Relaxed structures: Cd4Hg3ZnS8

The amount of In in Cd4Hg3ZnS8 was varied, by putting it in place of one Hg atom (site 3 of 3) in cells of 64 and 32 atoms. In each cell the atoms and the lattice relaxed.

Cd4Hg3ZnS8 (Pm), relaxed in PBEsol:
{"group": "Pm", "cell": {"a": 10.014, "b": 4.083, "c": 10.017, "beta": 109.31}, "sites": [["Cd", "1a", 0.013, 0, 0.0061], ["Cd", "1a", 0.74, 0, 0.246], ["Cd", "1b", 0.1222, 0.5, 0.3753], ["Cd", "1b", 0.8732, 0.5, 0.6239], ["Hg", "1a", 0.2547, 0, 0.7607], ["Hg", "1a", 0.4925, 0, 0.4856], ["Hg", "1b", 0.6284, 0.5, 0.8743], ["S", "1a", 0.246, 0, 0.5047], ["S", "1a", 0.4825, 0, 0.2293], ["S", "1a", 0.7602, 0, 0.0025], ["S", "1a", 0.998, 0, 0.7509], ["S", "1b", 0.1441, 0.5, 0.1304], ["S", "1b", 0.3809, 0.5, 0.8945], ["S", "1b", 0.6203, 0.5, 0.6194], ["S", "1b", 0.869, 0.5, 0.3713], ["Zn", "1b", 0.3749, 0.5, 0.1251]]}

Cd4Hg3ZnS8 (Pm), relaxed in r2SCAN+D3(BJ):
{"group": "Pm", "cell": {"a": 10.048, "b": 4.093, "c": 10.061, "beta": 109.26}, "sites": [["Cd", "1a", 0.0137, 0, 0.0062], ["Cd", "1a", 0.7392, 0, 0.2453], ["Cd", "1b", 0.1217, 0.5, 0.3754], ["Cd", "1b", 0.8735, 0.5, 0.6239], ["Hg", "1a", 0.2558, 0, 0.7615], ["Hg", "1a", 0.4915, 0, 0.4845], ["Hg", "1b", 0.6285, 0.5, 0.8733], ["S", "1a", 0.2455, 0, 0.5052], ["S", "1a", 0.4818, 0, 0.2286], ["S", "1a", 0.7608, 0, 0.0026], ["S", "1a", 0.9983, 0, 0.7511], ["S", "1b", 0.1448, 0.5, 0.1311], ["S", "1b", 0.3815, 0.5, 0.896], ["S", "1b", 0.6202, 0.5, 0.6188], ["S", "1b", 0.8683, 0.5, 0.3711], ["Zn", "1b", 0.3748, 0.5, 0.1255]]}

Cd4Hg3ZnS8 (Pm), relaxed in HSE06:
{"group": "Pm", "cell": {"a": 10.115, "b": 4.124, "c": 10.117, "beta": 109.32}, "sites": [["Cd", "1a", 0.0118, 0, 0.0052], ["Cd", "1a", 0.7405, 0, 0.2457], ["Cd", "1b", 0.123, 0.5, 0.3758], ["Cd", "1b", 0.8737, 0.5, 0.6238], ["Hg", "1a", 0.2548, 0, 0.7604], ["Hg", "1a", 0.4932, 0, 0.4873], ["Hg", "1b", 0.6277, 0.5, 0.8741], ["S", "1a", 0.2468, 0, 0.5049], ["S", "1a", 0.4834, 0, 0.2313], ["S", "1a", 0.7586, 0, 0.0013], ["S", "1a", 0.9988, 0, 0.7506], ["S", "1b", 0.1426, 0.5, 0.1299], ["S", "1b", 0.3802, 0.5, 0.8934], ["S", "1b", 0.6208, 0.5, 0.6198], ["S", "1b", 0.8694, 0.5, 0.3712], ["Zn", "1b", 0.3744, 0.5, 0.1253]]}

In substituting for Hg (site 3 of 3) in Cd4Hg3ZnS8 (Pm), 8.33% In, relaxed in r2SCAN:
64
Lattice="6.7441 0 9.5687 -10.1081 8.2469 -0.0058 -10.1081 -8.2469 -0.0058" pbc="T T T"
S -12.547 -4.134 0.036
S -12.529 0 0.016
S -12.547 4.134 0.036
Cd -10.005 -4.142 0.074
Cd -20.104 0 0.051
Cd -10.007 0 0.094
S -2.437 0 0.052
Cd -10.005 4.142 0.074
Zn -6.75 -6.173 1.19
S -9.095 -2.069 1.245
Zn -6.758 -2.039 1.177
Zn -6.758 2.039 1.177
S -9.095 2.069 1.245
Zn -6.75 6.173 1.19
S -9.091 -6.198 1.274
S -9.091 6.198 1.274
S -6.004 -4.095 2.14
S -6.004 4.095 2.14
S -16.119 0 2.153
S -6.014 0 2.175
Cd -13.565 0 2.331
Cd -3.459 -4.116 2.36
Cd -3.472 0 2.365
Cd -3.459 4.116 2.36
S -12.702 -2.063 3.549
S -12.702 2.063 3.549
Cd -10.155 -2.06 3.583
S -2.574 -2.053 3.569
Cd -0.029 -2.064 3.611
Cd -10.155 2.06 3.583
S -2.574 2.053 3.569
Cd -0.029 2.064 3.611
Hg -6.738 -4.068 4.599
Hg -16.733 0 4.628
Hg -6.791 0 4.632
Hg -6.738 4.068 4.599
S -9.308 -4.118 4.807
S -9.34 0 4.819
S -9.308 4.118 4.807
S 0.8 0 4.911
S -5.938 -6.148 5.899
S -5.909 -2.037 5.931
S -5.909 2.037 5.931
S -5.938 6.148 5.899
Cd -3.39 -6.184 5.97
Cd -3.379 -2.085 5.971
Cd -3.379 2.085 5.971
Cd -3.39 6.184 5.97
Hg -10.098 -4.061 7.229
S -2.559 -4.127 7.205
S -12.677 0 7.183
S -2.476 0 7.203
Hg -10.098 4.061 7.229
S -2.559 4.127 7.205
Hg -10.099 0 7.278
In 0.024 0 7.28
Hg -6.627 -6.194 8.338
Hg -6.627 6.194 8.338
Hg -6.695 -2.072 8.362
Hg -6.695 2.072 8.362
S 0.813 -2.017 8.511
S 0.813 2.017 8.511
S -9.272 -2.068 8.564
S -9.272 2.068 8.564

In substituting for Hg (site 3 of 3) in Cd4Hg3ZnS8 (Pm), 8.33% In, relaxed in PBEsol:
64
Lattice="6.6888 0 9.4785 -10.0244 8.179 -0.0063 -10.0244 -8.179 -0.0063" pbc="T T T"
S -12.448 -4.1 0.028
Cd -19.942 0 0.048
S -12.43 0 0.014
S -2.418 0 0.044
S -12.448 4.1 0.028
Cd -9.929 -4.108 0.072
Cd -9.928 0 0.092
Cd -9.929 4.108 0.072
Zn -6.688 -6.125 1.178
S -9.023 -2.053 1.23
Zn -6.699 -2.026 1.174
Zn -6.699 2.026 1.174
S -9.023 2.053 1.23
Zn -6.688 6.125 1.178
S -9.018 -6.146 1.254
S -9.018 6.146 1.254
S -5.95 -4.066 2.132
S -15.981 0 2.141
S -5.95 4.066 2.132
S -5.959 0 2.161
Cd -3.427 -4.084 2.338
Cd -13.45 0 2.315
Cd -3.437 0 2.34
Cd -3.427 4.084 2.338
S -12.59 -2.046 3.515
Cd -10.066 -2.042 3.549
S -2.55 -2.037 3.531
S -12.59 2.046 3.515
Cd -10.066 2.042 3.549
S -2.55 2.037 3.531
Cd -0.03 -2.055 3.57
Cd -0.03 2.055 3.57
Hg -6.682 -4.043 4.568
Hg -16.62 0 4.591
Hg -6.725 0 4.596
Hg -6.682 4.043 4.568
S -9.226 -4.083 4.762
S -9.254 0 4.773
S 0.799 0 4.839
S -9.226 4.083 4.762
S -5.885 -6.103 5.846
S -5.885 6.103 5.846
Cd -3.361 -6.135 5.912
Cd -3.352 -2.069 5.911
S -5.861 -2.024 5.876
S -5.861 2.024 5.876
Cd -3.352 2.069 5.911
Cd -3.361 6.135 5.912
S -2.538 -4.094 7.134
S -12.566 0 7.113
S -2.472 0 7.131
S -2.538 4.094 7.134
Hg -10.022 -4.038 7.162
Hg -10.016 0 7.204
In 0.022 0 7.206
Hg -10.022 4.038 7.162
Hg -6.587 -6.144 8.262
Hg -6.642 -2.053 8.287
Hg -6.642 2.053 8.287
Hg -6.587 6.144 8.262
S 0.816 -2.017 8.433
S 0.816 2.017 8.433
S -9.192 -2.05 8.471
S -9.192 2.05 8.471

In substituting for Hg (site 3 of 3) in Cd4Hg3ZnS8 (Pm), 8.33% In, relaxed in r2SCAN+D3(BJ):
64
Lattice="6.71 0 9.5241 -10.0541 8.2012 -0.0077 -10.0541 -8.2012 -0.0077" pbc="T T T"
S -12.478 -4.111 0.034
Cd -19.996 0 0.048
S -12.461 0 0.013
S -12.478 4.111 0.034
Cd -9.95 -4.12 0.074
Cd -9.952 0 0.093
S -2.422 0 0.051
Cd -9.95 4.12 0.074
Zn -6.712 -6.14 1.185
S -9.045 -2.058 1.24
Zn -6.72 -2.029 1.17
Zn -6.72 2.029 1.17
S -9.045 2.058 1.24
Zn -6.712 6.14 1.185
S -9.041 -6.164 1.269
S -9.041 6.164 1.269
S -5.97 -4.074 2.124
S -16.033 0 2.139
S -5.97 4.074 2.124
S -5.982 0 2.157
Cd -3.44 -4.092 2.349
Cd -13.493 0 2.316
Cd -3.44 4.092 2.349
Cd -3.454 0 2.352
S -12.638 -2.051 3.532
S -12.638 2.051 3.532
Cd -0.03 -2.051 3.594
Cd -10.105 -2.05 3.564
S -2.561 -2.04 3.553
Cd -10.105 2.05 3.564
S -2.561 2.04 3.553
Cd -0.03 2.051 3.594
Hg -6.7 -4.039 4.568
Hg -16.641 0 4.601
Hg -6.756 0 4.599
Hg -6.7 4.039 4.568
S -9.258 -4.096 4.782
S -9.294 0 4.795
S -9.258 4.096 4.782
S 0.803 0 4.884
S -5.909 -6.111 5.867
Cd -3.374 -6.149 5.944
Cd -3.361 -2.072 5.945
S -5.879 -2.024 5.9
S -5.879 2.024 5.9
Cd -3.361 2.072 5.945
S -5.909 6.111 5.867
Cd -3.374 6.149 5.944
S -12.608 0 7.147
S -2.543 -4.104 7.172
Hg -10.039 -4.04 7.193
Hg -10.041 0 7.24
S -2.462 0 7.17
In 0.029 0 7.244
Hg -10.039 4.04 7.193
S -2.543 4.104 7.172
Hg -6.594 -6.159 8.296
Hg -6.657 -2.062 8.319
Hg -6.657 2.062 8.319
Hg -6.594 6.159 8.296
S -9.22 -2.054 8.523
S 0.814 -2.011 8.472
S 0.814 2.011 8.472
S -9.22 2.054 8.523

In substituting for Hg (site 3 of 3) in Cd4Hg3ZnS8 (Pm), 8.33% In, relaxed in HSE06:
64
Lattice="6.7574 0 9.5726 -10.126 8.2652 -0.0071 -10.126 -8.2652 -0.0071" pbc="T T T"
S -12.584 -4.143 0.018
Cd -20.152 0 0.041
S -12.565 0 0.003
S -2.454 0 0.034
S -12.584 4.143 0.018
Cd -10.037 -4.15 0.063
Cd -10.037 0 0.084
Cd -10.037 4.15 0.063
Zn -6.76 -6.187 1.19
S -9.126 -2.073 1.235
Zn -6.771 -2.044 1.187
Zn -6.771 2.044 1.187
S -9.126 2.073 1.235
Zn -6.76 6.187 1.19
S -9.122 -6.21 1.263
S -9.122 6.21 1.263
S -6.008 -4.106 2.171
S -16.141 0 2.18
S -6.015 0 2.201
S -6.008 4.106 2.171
Cd -13.58 0 2.334
Cd -3.457 -4.127 2.358
Cd -3.466 0 2.361
Cd -3.457 4.127 2.358
S -12.711 -2.068 3.546
S -12.711 2.068 3.546
Cd -10.16 -2.063 3.587
S -2.571 -2.059 3.564
Cd -0.024 -2.077 3.61
Cd -10.16 2.063 3.587
S -2.571 2.059 3.564
Cd -0.024 2.077 3.61
Hg -6.75 -4.09 4.63
Hg -16.784 0 4.648
Hg -6.75 4.09 4.63
Hg -6.791 0 4.661
S -9.316 -4.127 4.811
S -9.339 0 4.821
S -9.316 4.127 4.811
S 0.8 0 4.908
S -5.94 -6.171 5.907
S -5.915 -2.048 5.935
S -5.915 2.048 5.935
S -5.94 6.171 5.907
Cd -3.388 -6.2 5.967
Cd -3.381 -2.092 5.966
Cd -3.381 2.092 5.966
Cd -3.388 6.2 5.967
Hg -10.123 -4.077 7.229
S -2.557 -4.136 7.2
S -12.687 0 7.18
S -2.474 0 7.198
Hg -10.123 4.077 7.229
S -2.557 4.136 7.2
Hg -10.117 0 7.272
In 0.021 0 7.275
Hg -6.651 -6.206 8.343
Hg -6.651 6.206 8.343
Hg -6.714 -2.073 8.366
Hg -6.714 2.073 8.366
S -9.288 -2.074 8.543
S 0.814 -2.019 8.498
S 0.814 2.019 8.498
S -9.288 2.074 8.543

In substituting for Hg (site 3 of 3) in Cd4Hg3ZnS8 (Pm), 16.7% In, relaxed in r2SCAN:
32
Lattice="0 -8.2524 0 10.1281 0 0 -3.376 4.1262 9.5827" pbc="T T T"
S 7.664 0 0.048
Cd 0.105 -4.126 0.124
S 7.705 -4.126 0.056
Cd 0.076 0 0.082
Zn 3.354 -6.17 1.182
Zn 3.354 -2.082 1.182
S 1.015 -6.203 1.278
S 1.015 -2.049 1.278
S 4.101 0 2.113
S 4.122 -4.126 2.154
Cd 6.671 -4.126 2.373
Cd 6.648 0 2.367
Cd -0.045 -6.184 3.612
S 7.537 -6.198 3.583
Cd -0.045 -2.068 3.612
S 7.537 -2.055 3.583
Hg 3.399 -4.126 4.627
Hg 3.442 0 4.594
S 0.814 -4.126 4.811
S 0.783 0 4.908
S 4.192 -2.054 5.928
S 4.192 2.054 5.928
Cd 6.727 -2.079 5.987
Cd 6.727 2.079 5.987
Hg -0.019 -4.126 7.215
S 7.543 -4.126 7.231
S -2.504 0 7.237
In 0.006 0 7.289
Hg 3.467 -2.055 8.366
Hg 3.467 2.055 8.366
S 0.805 -2.025 8.529
S 0.805 2.025 8.529

In substituting for Hg (site 3 of 3) in Cd4Hg3ZnS8 (Pm), 16.7% In, relaxed in PBEsol:
32
Lattice="0 -8.1845 0 10.0456 0 0.0023 -3.3463 4.0922 9.4895" pbc="T T T"
S 7.637 -4.092 0.048
S 7.597 0 0.04
Cd 0.101 -4.092 0.114
Cd 0.071 0 0.08
Zn 3.331 -6.123 1.182
Zn 3.331 -2.062 1.182
S 1.005 -6.151 1.257
S 1.005 -2.033 1.257
S 4.092 -4.092 2.149
S 4.07 0 2.119
Cd 6.619 -4.092 2.349
Cd 6.597 0 2.345
S 7.481 -6.146 3.544
S 7.481 -2.039 3.544
Cd -0.043 -6.129 3.57
Cd -0.043 -2.056 3.57
Hg 3.366 -4.092 4.594
Hg 3.398 0 4.574
S 0.811 -4.092 4.767
S 0.786 0 4.837
Cd 6.677 -2.062 5.926
S 4.163 -2.04 5.874
S 4.163 2.04 5.874
Cd 6.677 2.062 5.926
Hg -0.022 -4.092 7.15
S 7.486 -4.092 7.159
S -2.493 0 7.159
In 0.011 0 7.216
Hg 3.429 -2.037 8.288
Hg 3.429 2.037 8.288
S 0.812 -2.025 8.452
S 0.812 2.025 8.452

In substituting for Hg (site 3 of 3) in Cd4Hg3ZnS8 (Pm), 16.7% In, relaxed in r2SCAN+D3(BJ):
32
Lattice="0 -8.2071 0 10.0723 0 0.001 -3.3565 4.1035 9.5374" pbc="T T T"
Cd 0.106 -4.104 0.125
S 7.664 -4.104 0.058
Cd 0.076 0 0.084
S 7.622 0 0.05
Zn 3.338 -6.136 1.177
Zn 3.338 -2.071 1.177
S 1.011 -6.17 1.274
S 1.011 -2.037 1.274
S 4.101 -4.104 2.14
S 4.079 0 2.097
Cd 6.635 -4.104 2.364
Cd 6.611 0 2.358
Cd -0.047 -6.151 3.594
S 7.494 -6.164 3.571
Cd -0.047 -2.057 3.594
S 7.494 -2.043 3.571
Hg 3.386 -4.104 4.601
Hg 3.422 0 4.562
S 0.812 -4.104 4.787
S 0.781 0 4.883
S 4.165 -2.041 5.899
S 4.165 2.041 5.899
Cd 6.687 -2.066 5.964
Cd 6.687 2.066 5.964
Hg -0.015 -4.104 7.179
S 7.502 -4.104 7.2
S -2.491 0 7.206
In 0.01 0 7.254
Hg 3.446 -2.044 8.326
Hg 3.446 2.044 8.326
S 0.803 -2.017 8.49
S 0.803 2.017 8.49

In substituting for Hg (site 3 of 3) in Cd4Hg3ZnS8 (Pm), 16.7% In, relaxed in HSE06:
32
Lattice="0 -8.278 0 10.1429 0 0.0041 -3.3771 4.139 9.5827" pbc="T T T"
S 7.705 -4.139 0.048
S 7.663 0 0.04
Cd 0.094 -4.139 0.115
Cd 0.065 0 0.076
Zn 3.359 -6.191 1.187
Zn 3.359 -2.087 1.187
S 1.001 -6.222 1.27
S 1.001 -2.056 1.27
S 4.111 0 2.146
S 4.132 -4.139 2.178
Cd 6.687 -4.139 2.375
Cd 6.667 0 2.371
Cd -0.038 -6.2 3.615
S 7.558 -6.216 3.582
Cd -0.038 -2.078 3.615
S 7.558 -2.062 3.582
Hg 3.451 0 4.633
Hg 3.404 -4.139 4.655
S 0.821 -4.139 4.816
S 0.79 0 4.907
S 4.204 -2.063 5.932
S 4.204 2.063 5.932
Cd 6.743 -2.088 5.986
Cd 6.743 2.088 5.986
Hg -0.022 -4.139 7.214
S 7.565 -4.139 7.229
S -2.498 0 7.229
In 0.006 0 7.282
Hg 3.475 -2.061 8.373
Hg 3.475 2.061 8.373
S 0.808 -2.03 8.506
S 0.808 2.03 8.506
